Relaxed structures: InAs

Biaxial strain was applied to InAs in the (001) plane. Positive strain is tensile. The atoms and the rest of the lattice relaxed, so that the only stress is the imposed one.

InAs (F-43m), -1.5% biaxial strain in the (001) plane, relaxed in PBEsol (VASP):
{"group": "I-4m2", "cell": {"a": 4.243, "c": 6.194}, "sites": [["As", "2a", 0, 0, 0], ["In", "2c", 0, 0.5, 0.25]]}

InAs (F-43m), -4.5% biaxial strain in the (001) plane, relaxed in PBEsol (VASP):
{"group": "I-4m2", "cell": {"a": 4.114, "c": 6.39}, "sites": [["As", "2a", 0, 0, 0], ["In", "2c", 0, 0.5, 0.25]]}

InAs (F-43m), -4.5% biaxial strain in the (001) plane, other dimensions held, relaxed in PBEsol (VASP):
{"group": "I-4m2", "cell": {"a": 4.114, "c": 6.092}, "sites": [["As", "2a", 0, 0, 0], ["In", "2c", 0, 0.5, 0.25]]}
